Tetragonal SrMg4 from first principles

The starting structure is a calculated one from the Alexandria database (agm003193695).

We optimised the atoms and lattice with plane-wave PBEsol in our DFT code, keeping the symmetry. We then ran the hybrid HSE06 (our DFT code) on the result. For comparison we relaxed it with the machine-learned potential PET-OMAD-S and r2SCAN (VASP).

Computing times, on virtual CPUs of a shared AMD EPYC server
Method | k-points | One run
PBEsol (our DFT code) | 9×9×9 | 30 s on 1 CPU
r2SCAN (VASP) | 9×9×9 | not given
HSE06 (our DFT code) | 9×9×9 | 36 s on 8 CPUs
HISS (our DFT code) | 9×9×9 | 35 s on 8 CPUs
PET-OMAD-S | n/a | under 1 s on 1 CPU
One run is the wall time to compute the 5-atom cell from scratch, at fixed geometry with those k-points, plus any analysis of its bands, orbitals and charges, which differs between methods.

PBEsol: This metal's shear constants change too much with the k-mesh or smearing to give. HSE06 tends to make a metal's bands too wide and its moments too large, so a GGA is often nearer to measurement. The density of states is a broadened average over interpolated bands, and can be 20% or more from the value at the Fermi level itself.

Tetragonal, I4/m (No. 87), with a = 7.185 Å, c = 5.305 Å
Mg 8h (0.198, 0.459, 0)
Sr 2a (0, 0, 0)

Formation energy (eV/atom): PBEsol gives −0.007, PET-OMAD-S gives −0.009, r2SCAN gives 0.006
Volume per atom (Å³): PBEsol gives 27.39, PET-OMAD-S gives 27.32, r2SCAN gives 27.97
Bulk modulus (GPa): PBEsol gives 27, PET-OMAD-S gives 25
Density of states at E_F (states/eV per atom): PBEsol gives 0.50, HSE06 gives 0.40, r2SCAN gives 0.44
Highest phonon at Γ (cm⁻¹): PBEsol gives 278, PET-OMAD-S gives 273, r2SCAN gives 294

It has no band gap in PBEsol, and the states at the Fermi level are mainly Mg p and Sr d. It has none in HSE06 or HISS either.

At 0 K, PBEsol finds no imaginary vibration at the zone centre, though PET-OMAD-S finds a vibration that is very soft or unstable.